Relaxed structures from a DFT study of interstitial As in Sc2O3 (Ia-3)

They can include metastable forms and reference structures, such as a clean host or a free molecule. Learned potentials proposed many of the starting structures, and made any amorphous part.

A periodic cell (AsO48Sc32, charge +5), relaxed in HSE06:
81
Lattice="0 0 -9.8336 0 9.8336 0 9.8336 0 0" pbc="T T T"
Sc 7.327 2.084 -9.79
Sc 2.51 2.747 -9.823
Sc 4.967 4.919 -9.801
Sc 9.746 4.943 -9.769
Sc 7.362 7.044 -9.831
Sc 2.463 7.753 -9.828
Sc 4.925 9.816 -9.826
Sc 9.821 9.791 -9.784
O 1.388 6.186 -8.965
O 3.52 1.286 -8.923
O 6.306 3.615 -8.89
O 8.433 8.531 -8.875
O 6.203 0.928 -8.454
O 8.883 1.384 -8.528
O 0.975 3.535 -8.541
O 3.627 3.962 -8.462
O 5.877 6.307 -8.542
O 3.979 8.443 -8.55
O 8.55 5.838 -8.427
O 1.292 8.879 -8.446
Sc 4.925 2.444 -7.764
Sc 0.004 7.41 -7.781
Sc 2.15 4.98 -7.484
Sc 6.972 4.903 -7.422
Sc 2.823 9.779 -7.424
Sc 7.699 9.82 -7.39
Sc 4.92 7.379 -7.054
Sc 9.779 2.411 -7.044
O 8.461 3.936 -6.353
O 1.309 0.94 -6.3
O 4.059 1.304 -6.283
O 3.635 5.835 -6.304
O 0.971 6.343 -6.292
O 6.21 8.864 -6.319
O 5.788 3.518 -6.196
O 8.902 8.416 -6.202
O 6.325 6.191 -5.85
O 3.524 8.517 -5.869
O 8.449 1.273 -5.846
O 1.217 3.627 -5.549
Sc 9.502 5.239 -5.25
Sc 2.625 1.907 -5.081
Sc 7.269 2.757 -4.99
Sc 4.984 4.994 -4.955
Sc 2.496 7.033 -4.974
Sc 9.798 9.757 -5.006
Sc 7.331 7.768 -4.915
Sc 4.951 9.774 -4.931
O 6.291 1.28 -3.973
O 3.083 3.593 -3.865
O 8.398 6.28 -3.948
O 1.373 8.529 -3.943
As 1.206 3.703 -3.713
O 1.279 5.539 -3.703
O 3.629 0.913 -3.588
O 1.053 1.824 -3.604
O 9.204 3.69 -3.639
O 3.968 6.29 -3.61
O 5.861 8.435 -3.627
O 6.211 3.933 -3.545
O 8.555 8.953 -3.53
Sc 4.93 2.396 -2.758
Sc 9.761 7.473 -2.769
Sc 6.988 9.816 -2.456
Sc 7.708 4.962 -2.422
Sc 2.16 9.812 -2.408
Sc 2.999 5.07 -2.294
Sc 4.963 7.414 -2.095
Sc 9.67 2.283 -1.917
O 1.313 3.855 -1.834
O 6.223 5.858 -1.394
O 3.621 8.912 -1.398
O 8.469 0.848 -1.314
O 5.829 1.387 -1.297
O 3.994 3.578 -1.29
O 8.905 6.293 -1.284
O 0.945 8.45 -1.291
O 8.45 3.599 -0.951
O 1.329 1.278 -0.924
O 3.604 6.271 -0.859
O 6.298 8.54 -0.939

A periodic cell (AsO48Sc32, charge +4, net moment 1 μB), relaxed in HSE06:
81
Lattice="0 0 -9.8336 0 9.8336 0 9.8336 0 0" pbc="T T T"
Sc 7.324 6.968 -9.829
O 3.471 1.307 -8.906
O 6.304 3.639 -8.902
O 1.37 6.287 -8.857
O 8.391 8.466 -8.857
As 1.111 1.11 -8.729
O 9.176 1.228 -8.598
O 1.242 9.175 -8.611
O 6.288 0.983 -8.469
O 0.933 3.47 -8.532
O 3.634 4.015 -8.468
O 5.854 6.303 -8.536
O 3.951 8.452 -8.517
O 8.548 5.817 -8.436
Sc 4.953 2.494 -7.715
Sc 9.756 7.284 -7.677
Sc 7.004 4.926 -7.361
Sc 2.124 4.952 -7.346
Sc 7.709 9.792 -7.323
Sc 2.997 9.777 -7.221
Sc 4.944 7.343 -7.011
Sc 9.778 2.617 -6.842
O 1.308 0.933 -6.368
O 8.513 4.036 -6.25
O 3.623 5.852 -6.306
O 6.225 8.894 -6.309
O 4.016 1.372 -6.205
O 5.853 3.533 -6.217
O 0.938 6.303 -6.2
O 8.904 8.455 -6.189
O 8.452 1.322 -5.888
O 6.306 6.212 -5.855
O 1.373 3.634 -5.824
O 3.589 8.513 -5.803
Sc 4.963 0 -4.893
Sc 2.494 2.124 -4.887
Sc 7.344 2.828 -4.895
Sc 0 4.947 -4.876
Sc 4.925 4.924 -4.915
Sc 2.478 7.003 -4.913
Sc 7.373 7.708 -4.908
Sc 9.807 9.83 -4.883
O 6.304 1.303 -3.986
O 3.535 3.623 -3.987
O 8.444 6.205 -3.968
O 1.404 8.547 -4.021
O 0.984 1.369 -3.552
O 8.895 3.53 -3.615
O 3.986 6.305 -3.627
O 5.871 8.443 -3.634
O 3.64 0.938 -3.536
O 6.214 3.986 -3.534
O 1.304 5.854 -3.536
O 8.56 8.898 -3.491
Sc 0.01 7.322 -2.872
Sc 4.928 2.478 -2.836
Sc 2.163 9.756 -2.555
Sc 6.968 0.009 -2.517
Sc 2.828 4.944 -2.496
Sc 7.71 4.932 -2.466
Sc 9.793 2.516 -2.131
Sc 4.933 7.372 -2.131
O 8.466 0.981 -1.449
O 1.322 3.95 -1.388
O 6.206 5.871 -1.396
O 0.982 8.389 -1.373
O 3.651 8.903 -1.384
O 5.819 1.403 -1.292
O 4.036 3.589 -1.327
O 8.9 6.348 -1.279
O 8.455 3.65 -0.936
O 3.531 6.224 -0.945
O 6.349 8.559 -0.941
O 1.229 1.241 -0.664
Sc 9.42 9.419 -0.419
Sc 7.285 2.162 -0.084
Sc 2.617 2.997 -0.062
Sc 4.948 4.963 -0.006
Sc 9.831 4.956 -0.033
Sc 2.517 7.708 -0.047
Sc 4.957 9.807 -0.01

A periodic cell (AsO48Sc32, charge +3), relaxed in HSE06:
81
Lattice="0 0 -9.8336 0 9.8336 0 9.8336 0 0" pbc="T T T"
Sc 7.391 2.067 -9.828
Sc 2.482 2.781 -9.784
Sc 0.023 4.868 -9.794
Sc 7.374 7.022 -9.792
Sc 4.939 9.802 -9.813
O 6.243 3.542 -8.966
O 3.55 1.259 -8.872
O 1.424 6.203 -8.934
O 8.491 8.549 -8.909
O 5.842 6.249 -8.56
O 8.908 1.366 -8.524
O 4.012 8.412 -8.52
O 1.366 8.955 -8.508
O 6.233 0.895 -8.423
O 0.977 3.535 -8.427
O 3.633 3.962 -8.431
O 8.562 5.884 -8.225
Sc 0.15 7.504 -7.892
Sc 4.89 2.385 -7.731
Sc 6.86 4.757 -7.516
Sc 2.154 4.963 -7.413
Sc 2.84 9.817 -7.36
Sc 7.72 9.782 -7.377
Sc 9.805 2.384 -7.029
Sc 4.958 7.367 -7.033
O 8.433 3.903 -6.412
O 1.304 0.924 -6.279
O 3.703 5.831 -6.291
O 1.004 6.401 -6.319
O 6.192 8.899 -6.261
O 3.972 1.359 -6.188
O 5.817 3.483 -6.214
O 8.856 8.214 -6.19
Sc 8.756 5.983 -5.995
O 6.527 6.178 -5.895
O 8.46 1.205 -5.842
O 3.543 8.512 -5.844
O 1.388 3.604 -5.611
Sc 7.34 2.754 -4.974
Sc 4.893 0.011 -4.897
Sc 4.958 4.885 -4.879
Sc 2.523 7.018 -4.947
Sc 0.039 9.783 -4.897
Sc 2.519 2.009 -4.844
Sc 7.236 7.881 -4.769
As 0.319 4.589 -4.6
O 6.321 1.274 -3.974
O 3.61 3.581 -3.959
O 8.34 6.308 -3.913
O 1.372 8.416 -3.942
O 0.959 1.297 -3.592
O 9.144 3.52 -3.614
O 3.984 6.27 -3.615
O 5.786 8.497 -3.553
O 3.642 0.912 -3.488
O 6.325 3.931 -3.546
O 1.305 5.598 -3.531
O 8.538 8.923 -3.495
Sc 4.969 2.424 -2.793
Sc 9.778 7.401 -2.764
Sc 7.021 0.016 -2.397
Sc 2.9 4.834 -2.399
Sc 7.723 4.935 -2.394
Sc 2.126 9.772 -2.435
Sc 4.925 7.349 -2.079
Sc 0.074 2.388 -2.02
O 8.563 0.935 -1.37
O 6.229 5.833 -1.376
O 3.648 8.86 -1.368
O 5.88 1.356 -1.271
O 3.994 3.477 -1.276
O 1.327 3.949 -1.31
O 0.944 8.419 -1.284
O 8.91 6.28 -1.215
O 1.43 1.264 -0.923
O 8.473 3.603 -0.934
O 3.548 6.178 -0.946
O 6.329 8.509 -0.906
Sc 0.021 0.014 -0.022
Sc 4.895 4.886 -0.026
Sc 2.522 7.72 -0.028

A periodic cell (AsO48Sc32, charge +2, net moment 1 μB), relaxed in HSE06:
81
Lattice="0 0 -9.8336 0 9.8336 0 9.8336 0 0" pbc="T T T"
Sc 7.386 2.069 -9.823
Sc 2.47 2.787 -9.813
Sc 0.02 4.885 -9.802
Sc 7.375 7.02 -9.802
Sc 4.93 9.81 -9.822
O 3.542 1.264 -8.884
O 6.252 3.554 -8.949
O 1.416 6.21 -8.926
O 8.486 8.539 -8.898
O 5.854 6.255 -8.55
O 8.905 1.36 -8.529
O 0.956 3.52 -8.513
O 4.011 8.413 -8.525
O 1.352 8.937 -8.499
O 6.226 0.896 -8.425
O 3.632 3.96 -8.447
O 8.58 5.865 -8.213
Sc 0.121 7.481 -7.864
Sc 4.891 2.402 -7.732
Sc 6.887 4.785 -7.494
Sc 2.153 4.927 -7.402
Sc 2.837 9.813 -7.366
Sc 7.72 9.791 -7.377
Sc 0.004 2.399 -7.042
Sc 4.949 7.366 -7.031
O 8.473 3.91 -6.374
O 1.295 0.887 -6.292
O 3.695 5.849 -6.3
O 0.999 6.363 -6.277
O 6.202 8.887 -6.266
O 3.979 1.352 -6.199
O 5.826 3.491 -6.221
O 8.875 8.205 -6.173
O 8.453 1.213 -5.859
O 1.495 3.552 -5.891
O 6.539 6.16 -5.877
Sc 8.904 5.838 -5.848
O 3.547 8.518 -5.848
Sc 4.897 0.005 -4.899
Sc 2.505 2.028 -4.886
Sc 7.35 2.754 -4.939
Sc 4.949 4.887 -4.897
Sc 2.51 7.03 -4.914
Sc 0.023 9.791 -4.897
Sc 7.26 7.852 -4.797
As 0.542 4.366 -4.376
O 6.306 1.275 -3.972
O 3.57 3.604 -3.981
O 1.389 8.501 -3.963
O 8.378 6.267 -3.919
O 0.937 1.339 -3.615
O 8.863 3.414 -3.563
O 4.021 6.28 -3.622
O 5.804 8.489 -3.567
O 3.634 0.923 -3.508
O 6.239 3.952 -3.531
O 8.53 8.915 -3.502
O 1.355 5.879 -3.425
Sc 4.94 2.436 -2.798
Sc 9.814 7.391 -2.765
Sc 7.019 0.016 -2.413
Sc 2.88 4.875 -2.413
Sc 7.711 4.903 -2.408
Sc 2.12 9.802 -2.449
Sc 4.929 7.355 -2.081
Sc 0.032 2.403 -2.037
O 8.553 0.928 -1.363
O 6.222 5.837 -1.371
O 3.642 8.873 -1.378
O 5.868 1.367 -1.275
O 3.985 3.497 -1.284
O 1.303 3.97 -1.349
O 0.946 8.436 -1.287
O 8.892 6.288 -1.224
O 1.41 1.273 -0.934
O 8.46 3.611 -0.897
O 3.555 6.187 -0.939
O 6.328 8.514 -0.908
Sc 0.019 0.011 -0.016
Sc 4.903 4.888 -0.022
Sc 2.506 7.722 -0.028

A periodic cell (AsO48Sc32, charge +1), relaxed in HSE06:
81
Lattice="0 0 -9.8336 0 9.8336 0 9.8336 0 0" pbc="T T T"
Sc 7.393 2.077 -9.83
Sc 2.462 2.796 -9.813
Sc 0.015 4.891 -9.794
Sc 7.375 7.02 -9.81
Sc 4.926 9.815 -9.825
O 3.539 1.266 -8.882
O 6.259 3.566 -8.948
O 1.411 6.217 -8.923
O 8.475 8.543 -8.899
O 5.852 6.266 -8.554
O 8.905 1.363 -8.534
O 0.947 3.518 -8.523
O 3.636 3.963 -8.456
O 4.005 8.416 -8.528
O 1.341 8.937 -8.493
O 6.225 0.902 -8.428
O 8.582 5.861 -8.237
Sc 0.099 7.472 -7.847
Sc 4.892 2.409 -7.729
Sc 6.905 4.809 -7.484
Sc 2.159 4.924 -7.401
Sc 2.831 9.82 -7.359
Sc 7.721 9.799 -7.377
Sc 0.015 2.407 -7.041
Sc 4.942 7.367 -7.031
O 8.469 3.888 -6.391
O 1.29 0.884 -6.288
O 3.696 5.854 -6.306
O 1.019 6.38 -6.282
O 6.197 8.889 -6.277
O 3.972 1.36 -6.196
O 5.829 3.497 -6.229
O 8.879 8.226 -6.17
O 1.529 3.543 -5.972
O 8.447 1.212 -5.864
O 6.517 6.157 -5.872
O 3.543 8.523 -5.848
Sc 9.011 5.728 -5.74
Sc 4.885 0.01 -4.9
Sc 2.47 2.068 -4.863
Sc 7.35 2.749 -4.936
Sc 4.959 4.893 -4.903
Sc 2.5 7.03 -4.903
Sc 0.015 9.783 -4.903
Sc 7.268 7.836 -4.82
As 0.66 4.248 -4.257
O 6.296 1.272 -3.975
O 3.624 3.6 -4.002
O 1.389 8.512 -3.971
O 8.361 6.272 -3.899
O 0.917 1.285 -3.61
O 8.784 3.381 -3.556
O 4.022 6.277 -3.629
O 5.804 8.482 -3.577
O 3.624 0.93 -3.505
O 6.23 3.961 -3.529
O 8.523 8.912 -3.508
O 1.363 5.959 -3.389
Sc 4.94 2.444 -2.807
Sc 9.816 7.39 -2.759
Sc 2.112 9.801 -2.456
Sc 7.022 0.015 -2.421
Sc 2.84 4.853 -2.449
Sc 7.711 4.893 -2.418
Sc 0.055 2.439 -2.077
Sc 4.921 7.348 -2.089
O 8.556 0.935 -1.371
O 6.217 5.837 -1.375
O 3.642 8.87 -1.378
O 5.87 1.368 -1.276
O 3.978 3.494 -1.294
O 1.308 3.99 -1.297
O 0.943 8.445 -1.283
O 8.887 6.294 -1.222
O 1.413 1.282 -0.941
O 8.463 3.617 -0.897
O 3.547 6.185 -0.946
O 6.324 8.517 -0.913
Sc 0.018 0.021 -0.021
Sc 4.897 4.889 -0.033
Sc 2.497 7.718 -0.027

A periodic cell (AsO48Sc32, net moment 1 μB), relaxed in HSE06:
81
Lattice="0 0 -9.8336 0 9.8336 0 9.8336 0 0" pbc="T T T"
Sc 0.02 0.031 -9.826
Sc 7.394 2.081 -9.803
Sc 2.457 2.811 -9.821
Sc 0.008 4.9 -9.798
Sc 7.374 7.026 -9.811
Sc 4.925 9.822 -9.818
O 1.391 6.243 -8.951
O 3.531 1.275 -8.875
O 6.252 3.573 -8.948
O 8.469 8.554 -8.894
O 0.928 3.541 -8.553
O 5.839 6.285 -8.569
O 8.918 1.376 -8.503
O 3.65 3.982 -8.497
O 4 8.428 -8.52
O 1.337 8.937 -8.473
O 6.221 0.912 -8.415
O 8.566 5.878 -8.264
Sc 0.081 7.472 -7.839
Sc 4.87 2.422 -7.725
Sc 6.883 4.834 -7.487
Sc 2.209 4.962 -7.435
Sc 7.73 9.816 -7.361
Sc 2.831 9.817 -7.338
Sc 0.067 2.449 -6.997
Sc 4.941 7.378 -7.019
O 8.415 3.897 -6.458
O 1.289 0.874 -6.259
O 3.707 5.878 -6.312
O 1.013 6.376 -6.291
O 6.203 8.895 -6.267
O 3.993 1.336 -6.195
O 1.82 3.514 -6.15
O 5.807 3.502 -6.23
O 8.88 8.255 -6.17
O 8.433 1.221 -5.852
O 6.493 6.167 -5.873
O 3.545 8.522 -5.834
Sc 9.065 5.669 -5.708
Sc 4.882 0.001 -4.891
Sc 2.458 2.06 -4.853
Sc 7.333 2.742 -4.95
Sc 4.938 4.89 -4.903
Sc 2.471 7.011 -4.862
Sc 0.002 9.791 -4.879
Sc 7.281 7.825 -4.826
As 0.576 3.885 -4.46
O 6.291 1.277 -3.969
O 3.617 3.6 -3.98
O 1.393 8.544 -3.993
O 8.381 6.253 -3.916
O 4.053 6.277 -3.634
O 5.815 8.479 -3.572
O 3.625 0.929 -3.495
O 0.891 1.221 -3.531
O 8.737 3.338 -3.517
O 6.226 3.968 -3.537
O 8.51 8.906 -3.501
O 1.426 6.093 -3.307
Sc 4.93 2.457 -2.802
Sc 0.014 7.375 -2.751
Sc 2.781 4.877 -2.486
Sc 7.021 0.017 -2.416
Sc 7.729 4.89 -2.427
Sc 2.105 9.795 -2.447
Sc 4.92 7.345 -2.089
Sc 0.043 2.422 -2.048
O 6.226 5.842 -1.389
O 3.649 8.874 -1.37
O 8.546 0.928 -1.34
O 5.868 1.376 -1.266
O 3.967 3.498 -1.3
O 1.29 3.978 -1.322
O 0.944 8.461 -1.267
O 8.876 6.298 -1.229
O 1.411 1.284 -0.907
O 8.451 3.619 -0.882
O 3.549 6.192 -0.946
O 6.321 8.525 -0.908
Sc 4.9 4.888 -0.064
Sc 2.494 7.726 -0.029

A periodic cell (AsO48Sc32, charge -1), relaxed in HSE06:
81
Lattice="0 0 -9.8336 0 9.8336 0 9.8336 0 0" pbc="T T T"
Sc 0.018 0.049 -9.803
Sc 7.397 2.087 -9.784
Sc 2.447 2.827 -9.815
Sc -0.001 4.91 -9.786
Sc 7.372 7.029 -9.816
Sc 4.922 9.829 -9.816
O 1.378 6.257 -8.956
O 3.524 1.284 -8.873
O 6.244 3.581 -8.95
O 8.464 8.558 -8.897
O 5.827 6.303 -8.583
O 8.914 1.382 -8.491
O 0.921 3.568 -8.546
O 3.659 4.004 -8.53
O 3.996 8.433 -8.52
O 1.332 8.93 -8.466
O 6.212 0.92 -8.412
O 8.55 5.895 -8.297
Sc 0.062 7.471 -7.826
Sc 4.852 2.437 -7.722
Sc 6.867 4.855 -7.487
Sc 2.233 4.966 -7.433
Sc 7.736 9.832 -7.359
Sc 2.833 9.812 -7.333
Sc 4.94 7.384 -7.014
Sc 0.121 2.487 -6.929
O 8.364 3.915 -6.508
O 1.3 0.839 -6.252
O 3.709 5.897 -6.313
O 1.01 6.373 -6.287
O 6.207 8.894 -6.268
O 4.023 1.304 -6.205
O 2.033 3.463 -6.242
O 5.788 3.508 -6.232
O 8.881 8.29 -6.173
O 6.461 6.178 -5.873
O 8.409 1.211 -5.848
O 3.548 8.519 -5.827
Sc 9.127 5.589 -5.652
Sc 7.348 2.742 -4.96
Sc 2.459 2.045 -4.866
Sc 4.926 4.885 -4.906
Sc 4.889 9.828 -4.887
Sc 9.829 9.816 -4.867
Sc 2.46 7.017 -4.848
Sc 7.296 7.815 -4.843
As 0.555 3.682 -4.574
O 6.292 1.279 -3.965
O 3.634 3.588 -3.97
O 1.392 8.565 -4.005
O 8.391 6.248 -3.919
O 4.051 6.272 -3.641
O 5.824 8.468 -3.575
O 3.63 0.918 -3.489
O 0.868 1.185 -3.465
O 8.713 3.314 -3.503
O 6.229 3.976 -3.541
O 8.501 8.908 -3.5
O 1.451 6.17 -3.253
Sc 4.932 2.461 -2.805
Sc 0.015 7.391 -2.741
Sc 2.733 4.853 -2.525
Sc 7.019 0.019 -2.414
Sc 7.741 4.883 -2.436
Sc 2.103 9.798 -2.438
Sc 4.912 7.337 -2.095
Sc 0.039 2.43 -2.038
O 6.228 5.846 -1.403
O 3.652 8.871 -1.365
O 8.537 0.928 -1.326
O 5.867 1.38 -1.26
O 3.955 3.494 -1.309
O 1.278 3.982 -1.318
O 0.939 8.477 -1.257
O 8.871 6.304 -1.236
O 3.543 6.192 -0.951
O 1.409 1.295 -0.88
O 8.444 3.627 -0.873
O 6.315 8.531 -0.91
Sc 4.896 4.89 -0.089
Sc 2.486 7.725 -0.031

A periodic cell (AsO48Sc32, charge -2, net moment 1 μB), relaxed in HSE06:
81
Lattice="0 0 -9.8336 0 9.8336 0 9.8336 0 0" pbc="T T T"
O 3.507 1.282 -8.906
O 6.319 3.631 -8.921
O 1.417 6.169 -8.919
O 8.384 8.491 -8.786
O 8.886 1.314 -8.643
O 0.994 3.474 -8.608
O 5.822 6.282 -8.558
O 3.926 8.438 -8.578
O 6.183 0.977 -8.495
O 3.644 3.95 -8.486
O 8.563 5.852 -8.537
O 1.245 8.838 -8.517
Sc 4.925 2.474 -7.747
Sc 9.816 7.351 -7.724
Sc 7.73 0.044 -7.473
Sc 2.144 4.897 -7.433
Sc 7.059 4.959 -7.429
Sc 2.764 9.803 -7.445
Sc 0.005 2.404 -7.155
Sc 4.878 7.368 -7.086
O 6.081 9.018 -6.458
O 1.309 0.938 -6.389
O 8.608 3.876 -6.45
O 3.96 1.403 -6.258
O 3.632 5.825 -6.319
O 0.968 6.238 -6.255
O 8.926 8.54 -6.3
O 5.881 3.58 -6.231
O 8.45 1.3 -5.95
O 1.466 3.552 -5.981
O 6.259 6.309 -5.949
O 3.457 8.531 -5.901
Sc 7.275 8.214 -5.061
Sc 0.047 0.031 -5.008
Sc 2.483 2.096 -4.97
Sc 7.393 2.78 -4.951
Sc 0.16 4.72 -4.966
Sc 4.848 0.041 -4.948
Sc 4.964 4.939 -4.905
Sc 2.409 6.987 -4.933
As 7.963 6.035 -4.33
O 6.267 1.281 -4.101
O 3.529 3.615 -4.024
O 1.334 8.513 -4.01
O 8.497 9.134 -3.773
O 0.996 1.388 -3.689
O 3.966 6.29 -3.655
O 3.602 0.92 -3.577
O 8.915 3.381 -3.636
O 1.29 5.77 -3.594
O 5.776 8.534 -3.623
O 6.153 3.832 -3.477
Sc 4.916 2.375 -2.839
Sc 9.672 7.501 -2.731
Sc 2.813 4.886 -2.496
Sc 2.112 9.79 -2.507
Sc 7.625 4.644 -2.287
Sc 7.106 9.686 -2.346
Sc 0.042 2.403 -2.127
Sc 4.907 7.363 -2.133
O 8.516 1.064 -1.456
O 1.337 3.913 -1.429
O 6.213 5.808 -1.382
O 8.988 6.003 -1.437
O 1.094 8.348 -1.36
O 8.438 8.406 -1.439
O 3.614 8.896 -1.438
O 5.861 1.327 -1.326
O 3.991 3.487 -1.321
O 1.381 1.202 -1.001
O 3.533 6.181 -0.98
O 8.515 3.53 -0.837
O 6.081 8.464 -0.847
Sc 7.5 7.089 -0.201
Sc 9.653 9.608 -0.219
Sc 2.466 2.75 -0.061
Sc 7.368 2.076 -0.02
Sc 0.044 4.87 -0.037
Sc 4.929 4.929 -0.003
Sc 2.462 7.693 -0.031
Sc 4.865 9.823 -0.036

A periodic cell (AsO48Sc32, charge -3), relaxed in HSE06:
81
Lattice="0 0 -9.8336 0 9.8336 0 9.8336 0 0" pbc="T T T"
Sc 0.05 4.862 -9.833
O 3.513 1.296 -8.906
O 6.324 3.635 -8.916
O 1.431 6.165 -8.9
O 8.38 8.495 -8.789
O 8.882 1.312 -8.643
O 1.009 3.457 -8.593
O 5.818 6.303 -8.622
O 3.902 8.466 -8.612
O 6.18 0.984 -8.5
O 3.652 3.96 -8.482
O 8.566 5.86 -8.499
O 1.236 8.839 -8.517
Sc 4.932 2.49 -7.742
Sc 9.815 7.351 -7.715
Sc 7.722 0.044 -7.464
Sc 2.753 9.816 -7.451
Sc 2.145 4.89 -7.405
Sc 7.05 4.997 -7.402
Sc 0.001 2.402 -7.143
Sc 4.829 7.37 -7.123
O 8.607 3.863 -6.465
O 6.069 9.029 -6.47
O 1.303 0.93 -6.38
O 3.957 1.414 -6.263
O 3.602 5.826 -6.307
O 8.909 8.532 -6.308
O 5.887 3.598 -6.218
O 0.96 6.242 -6.245
O 6.149 6.352 -6.084
O 1.459 3.548 -5.964
O 8.445 1.299 -5.948
O 3.439 8.54 -5.918
Sc 7.243 8.121 -5.092
Sc 0.023 0.015 -5.002
Sc 4.858 0.042 -4.961
Sc 2.484 2.1 -4.961
Sc 7.403 2.802 -4.942
Sc 0.142 4.74 -4.938
Sc 5.062 5.003 -4.885
Sc 2.414 6.976 -4.93
As 8.008 6.026 -4.264
O 6.262 1.286 -4.112
O 3.551 3.611 -4.022
O 1.319 8.499 -4.012
O 8.46 9.116 -3.802
O 0.994 1.371 -3.684
O 3.99 6.298 -3.653
O 3.598 0.908 -3.586
O 8.932 3.349 -3.63
O 1.345 5.749 -3.593
O 5.763 8.533 -3.638
O 6.165 3.813 -3.442
Sc 4.917 2.375 -2.849
Sc 9.639 7.453 -2.741
Sc 2.836 4.875 -2.507
Sc 2.102 9.774 -2.517
Sc 7.108 9.681 -2.371
Sc 7.669 4.666 -2.284
Sc 0.053 2.4 -2.115
Sc 4.919 7.363 -2.134
O 8.517 1.061 -1.462
O 3.614 8.894 -1.454
O 1.346 3.918 -1.418
O 6.224 5.808 -1.394
O 1.091 8.347 -1.355
O 8.428 8.408 -1.45
O 5.865 1.327 -1.332
O 3.997 3.477 -1.316
O 9.006 6.022 -1.337
O 1.39 1.199 -0.998
O 3.54 6.18 -0.985
O 6.08 8.473 -0.853
O 8.539 3.522 -0.823
Sc 7.496 7.087 -0.19
Sc 9.646 9.597 -0.227
Sc 4.861 0 -0.052
Sc 2.474 2.756 -0.059
Sc 7.37 2.078 -0.022
Sc 4.944 4.93 -0.013
Sc 2.454 7.69 -0.044

A periodic cell (AsO48Sc32, charge +5), relaxed in DD-RSH-CAM:
81
Lattice="0 0 -9.8336 0 9.8336 0 9.8336 0 0" pbc="T T T"
Sc 7.326 2.08 -9.789
Sc 2.517 2.746 -9.814
Sc 4.968 4.92 -9.805
Sc 9.737 4.954 -9.762
Sc 7.355 7.05 -9.825
Sc 2.467 7.75 -9.833
Sc 4.931 9.81 -9.821
Sc 9.821 9.794 -9.784
O 1.381 6.193 -8.966
O 3.527 1.286 -8.922
O 6.3 3.611 -8.887
O 8.44 8.532 -8.877
O 6.203 0.934 -8.456
O 8.881 1.382 -8.522
O 0.975 3.548 -8.533
O 3.627 3.962 -8.47
O 5.875 6.3 -8.543
O 3.974 8.445 -8.549
O 1.297 8.877 -8.452
O 8.543 5.844 -8.43
Sc 4.919 2.441 -7.761
Sc 0.002 7.413 -7.782
Sc 2.159 4.993 -7.499
Sc 6.971 4.906 -7.425
Sc 2.827 9.778 -7.425
Sc 7.691 9.813 -7.396
Sc 4.927 7.385 -7.061
Sc 9.776 2.41 -7.036
O 1.308 0.936 -6.292
O 4.048 1.303 -6.278
O 8.456 3.94 -6.344
O 3.634 5.843 -6.305
O 0.968 6.333 -6.296
O 6.209 8.866 -6.312
O 5.787 3.526 -6.204
O 8.897 8.418 -6.209
O 8.447 1.273 -5.854
O 6.322 6.198 -5.855
O 3.525 8.51 -5.871
O 1.207 3.616 -5.527
Sc 9.514 5.227 -5.238
Sc 2.617 1.9 -5.07
Sc 7.255 2.749 -5.005
Sc 4.991 5.005 -4.965
Sc 2.497 7.025 -4.976
Sc 9.787 9.75 -5.016
Sc 7.327 7.771 -4.917
Sc 4.947 9.773 -4.932
O 6.282 1.281 -3.973
O 8.408 6.285 -3.951
O 3.068 3.585 -3.861
O 1.359 8.521 -3.944
As 1.213 3.694 -3.705
O 1.291 5.515 -3.712
O 3.624 0.911 -3.586
O 1.057 1.837 -3.596
O 9.226 3.7 -3.627
O 6.22 3.932 -3.559
O 3.972 6.281 -3.61
O 5.864 8.441 -3.622
O 8.548 8.954 -3.537
Sc 4.938 2.39 -2.756
Sc 9.748 7.487 -2.76
Sc 6.991 9.821 -2.452
Sc 7.715 4.965 -2.421
Sc 2.162 9.803 -2.402
Sc 3.007 5.06 -2.301
Sc 4.962 7.415 -2.091
Sc 9.681 2.29 -1.912
O 1.322 3.851 -1.849
O 6.23 5.861 -1.393
O 3.621 8.911 -1.391
O 8.473 0.859 -1.314
O 5.83 1.38 -1.297
O 3.996 3.575 -1.295
O 8.897 6.294 -1.285
O 0.946 8.458 -1.292
O 1.332 1.284 -0.922
O 8.459 3.599 -0.948
O 3.605 6.268 -0.87
O 6.296 8.538 -0.945
